Relaxed structures: La2Pd6B

Films of La2Pd6B with (0001) faces were cut to different thicknesses. Each has the bulk's composition, and bare surfaces. Indices refer to the conventional cell of the ordered crystal (R-3m). The in-plane lattice was held at the bulk's, and all atoms relaxed.

La2Pd6B (R-3m), relaxed in PBEsol:
{"group": "R-3m", "cell": {"a": 5.849, "c": 15.401}, "sites": [["B", "3a", 0, 0, 0], ["La", "6c", 0, 0, 0.2544], ["Pd", "18h", 0.0032, 0.5016, 0.2448]]}

The (0001) surface of La2Pd6B (R-3m), 5.1 Å film, relaxed in r2SCAN:
9
Lattice="5.9 0 0 -2.95 5.1095 0 0 0 15.7273" pbc="T T F"
La 0 0 6.423
Pd -1.428 2.582 6.662
Pd 1.428 2.582 6.662
Pd 0 5.055 6.662
B 2.95 1.703 7.864
Pd 1.428 0.825 9.065
Pd 4.472 0.825 9.065
Pd 2.95 3.46 9.065
La 0 3.406 9.304

The (0001) surface of La2Pd6B (R-3m), 5.1 Å film, relaxed in PBEsol:
9
Lattice="5.8495 0 0 -2.9247 5.0658 0 0 0 15.7273" pbc="T T F"
La 0 0 6.449
Pd -1.411 2.563 6.675
Pd 1.411 2.563 6.675
Pd 0 5.007 6.675
B 2.925 1.689 7.864
Pd 1.411 0.815 9.053
Pd 4.438 0.815 9.053
Pd 2.925 3.436 9.053
La 0 3.377 9.279

The (0001) surface of La2Pd6B (R-3m), 10.3 Å film, relaxed in r2SCAN:
18
Lattice="5.9 0 0 -2.95 5.1095 0 0 0 20.861" pbc="T T F"
La 0 0 6.359
Pd -1.461 2.563 6.619
Pd 1.461 2.563 6.619
Pd 0 5.093 6.619
B 2.95 1.703 7.872
La 0 3.406 9.109
Pd 1.436 0.829 9.184
Pd 4.464 0.829 9.184
Pd 2.95 3.452 9.184
Pd 0 1.658 11.678
Pd -1.514 4.281 11.678
Pd 1.514 4.281 11.678
La 2.95 1.703 11.752
B 0 3.406 12.989
Pd 2.95 0.017 14.242
Pd 1.489 2.547 14.242
Pd 4.411 2.547 14.242
La 0 0 14.502

The (0001) surface of La2Pd6B (R-3m), 10.3 Å film, relaxed in PBEsol:
18
Lattice="5.8495 0 0 -2.9247 5.0658 0 0 0 20.861" pbc="T T F"
La 0 0 6.438
Pd -1.442 2.545 6.676
Pd 1.442 2.545 6.676
Pd 0 5.042 6.676
B 2.925 1.689 7.911
La 0 3.377 9.135
Pd 1.42 0.82 9.205
Pd 4.43 0.82 9.205
Pd 2.925 3.426 9.205
Pd 0 1.639 11.656
La 2.925 1.689 11.726
Pd -1.505 4.246 11.656
Pd 1.505 4.246 11.656
B 0 3.377 12.95
Pd 2.925 0.024 14.185
Pd 1.483 2.521 14.185
Pd 4.366 2.521 14.185
La 0 0 14.423

The (0001) surface of La2Pd6B (R-3m), 15.4 Å film, relaxed in r2SCAN:
27
Lattice="5.9 0 0 -2.95 5.1095 0 0 0 25.9948" pbc="T T F"
La 0 0 6.324
Pd -1.469 2.558 6.581
Pd 1.469 2.558 6.581
Pd 0 5.102 6.581
B 2.95 1.703 7.852
La 0 3.406 9.052
Pd 1.44 0.831 9.197
Pd 4.46 0.831 9.197
Pd 2.95 3.447 9.197
Pd 0 1.682 11.664
La 2.95 1.703 11.718
Pd -1.493 4.268 11.664
Pd 1.493 4.268 11.664
B 0 3.406 12.997
La 0 0 14.277
Pd 2.95 0.021 14.331
Pd 1.493 2.544 14.331
Pd 4.407 2.544 14.331
Pd 1.51 0.872 16.798
Pd 4.39 0.872 16.798
Pd 2.95 3.366 16.798
La 0 3.406 16.942
B 0 0 18.143
Pd 0 1.711 19.413
Pd -1.469 4.254 19.413
Pd 1.469 4.254 19.413
La 2.95 1.703 19.671

The (0001) surface of La2Pd6B (R-3m), 15.4 Å film, relaxed in PBEsol:
27
Lattice="5.8495 0 0 -2.9247 5.0658 0 0 0 25.9948" pbc="T T F"
La 0 0 6.45
Pd -1.45 2.54 6.678
Pd 1.45 2.54 6.678
Pd 0 5.052 6.678
B 2.925 1.689 7.933
La 0 3.377 9.118
Pd 1.425 0.823 9.262
Pd 4.425 0.823 9.262
Pd 2.925 3.421 9.262
Pd 0 1.663 11.685
La 2.925 1.689 11.741
Pd -1.485 4.234 11.685
Pd 1.485 4.234 11.685
B 0 3.377 12.997
La 0 0 14.253
Pd 2.925 0.026 14.31
Pd 1.485 2.52 14.31
Pd 4.365 2.52 14.31
Pd 1.5 0.866 16.733
Pd 4.35 0.866 16.733
Pd 2.925 3.334 16.733
La 0 3.377 16.877
B 0 0 18.062
Pd 0 1.703 19.317
Pd -1.45 4.215 19.317
Pd 1.45 4.215 19.317
La 2.925 1.689 19.545

The (0001) surface of La2Pd6B (R-3m), 20.5 Å film, relaxed in r2SCAN:
36
Lattice="5.9 0 0 -2.95 5.1095 0 0 0 31.1285" pbc="T T F"
La 0 0 6.263
Pd -1.466 2.56 6.534
Pd 1.466 2.56 6.534
Pd 0 5.099 6.534
B 2.95 1.703 7.801
La 0 3.406 9
Pd 1.44 0.832 9.146
Pd 4.46 0.832 9.146
Pd 2.95 3.446 9.146
Pd 0 1.688 11.619
Pd -1.488 4.266 11.619
Pd 1.488 4.266 11.619
La 2.95 1.703 11.684
B 0 3.406 12.971
La 0 0 14.211
Pd 2.95 0.016 14.335
Pd 1.489 2.547 14.335
Pd 4.411 2.547 14.335
Pd 1.489 0.86 16.793
Pd 4.411 0.86 16.793
Pd 2.95 3.39 16.793
La 0 3.406 16.917
B 0 0 18.158
La 2.95 1.703 19.444
Pd 0 1.719 19.51
Pd -1.462 4.25 19.51
Pd 1.462 4.25 19.51
Pd -1.44 2.575 21.982
Pd 1.44 2.575 21.982
Pd 0 5.07 21.982
La 0 0 22.129
B 2.95 1.703 23.327
Pd 1.466 0.847 24.595
Pd 4.434 0.847 24.595
Pd 2.95 3.416 24.595
La 0 3.406 24.866

The (0001) surface of La2Pd6B (R-3m), 20.5 Å film, relaxed in PBEsol:
36
Lattice="5.8495 0 0 -2.9247 5.0658 0 0 0 31.1285" pbc="T T F"
La 0 0 6.437
Pd -1.448 2.541 6.673
Pd 1.448 2.541 6.673
Pd 0 5.049 6.673
B 2.925 1.689 7.926
La 0 3.377 9.109
Pd 1.426 0.823 9.257
Pd 4.424 0.823 9.257
Pd 2.925 3.419 9.257
Pd 0 1.668 11.684
Pd -1.48 4.232 11.684
Pd 1.48 4.232 11.684
La 2.925 1.689 11.754
B 0 3.377 13.014
La 0 0 14.231
Pd 2.925 0.021 14.358
Pd 1.481 2.522 14.358
Pd 4.369 2.522 14.358
Pd 1.481 0.855 16.77
Pd 4.369 0.855 16.77
Pd 2.925 3.356 16.77
La 0 3.377 16.898
B 0 0 18.114
Pd 0 1.709 19.445
La 2.925 1.689 19.375
Pd -1.445 4.211 19.445
Pd 1.445 4.211 19.445
Pd -1.426 2.554 21.871
Pd 1.426 2.554 21.871
Pd 0 5.024 21.871
La 0 0 22.02
B 2.925 1.689 23.203
Pd 1.448 0.836 24.455
Pd 4.402 0.836 24.455
Pd 2.925 3.394 24.455
La 0 3.377 24.691
